Computed properties of In2Sc3Al3N8 (Cm)

This crystal was derived from In2Ga3Al3N8 (Cm; itself made from GaN by substitution) by replacing Ga by Sc.

The geometry is from PBE (VASP, 520 eV cutoff) under symmetry constraints. Values from the machine-learned potential SevenNet-0 follow a separate relaxation.

Computing times, on virtual CPUs of a shared server
Method | k-points | One run
PBE (VASP) | 7×5×7 | 4 min on 8 CPUs
SevenNet-0 | n/a | under 1 s on 1 CPU
One run is the wall time to compute the 16-atom cell from scratch, at fixed geometry with those k-points, plus any analysis of its bands, orbitals and charges, which differs between methods.

The crystal is monoclinic (Cm). Its primitive cell in fractional coordinates:
a, b, c = 3.382, 5.872, 11.312 Å; α, β, γ = 105.19°, 98.6°, 90°
N 0.7118 0.0508 0.4236
N 0.1059 0.7726 0.2117
N 0.2109 0.5403 0.4217
N 0.5965 0.2629 0.1931
N 0.4756 0.838 0.9512
N 0.8418 0.4962 0.6836
N 0.9776 0.2809 0.9552
N 0.3381 0.0178 0.6762
Al 0.6249 0.9623 0.2498
Al 0.1233 0.4527 0.2466
Al 0.5062 0.1721 0.0125
Sc 0.2394 0.9069 0.4787
Sc 0.7432 0.4107 0.4864
Sc 0.8758 0.2027 0.7515
In 0.3746 0.7151 0.7491
In 0.0045 0.6678 0.009

Sc has 4 N at 2.04 to 2.20 Å; Al has 4 N at 1.87 to 2.03 Å; In has 4 N at 2.13 to 2.19 Å.

Band gap (eV): PBE gives 1.90
Formation energy (eV/atom): PBE gives −1.049, SevenNet-0 gives −1.093
Volume per atom (Å³): PBE gives 13.39, SevenNet-0 gives 13.37
Bulk modulus (GPa): SevenNet-0 gives 155
Harmonic-mean electron mass (m_e): PBE gives 0.294
Harmonic-mean hole mass (m_e): PBE gives 0.92

In PBE the gap is direct; the valence edge is mainly N p.

At 0 K, SevenNet-0 finds no imaginary vibration in a supercell of 32 atoms.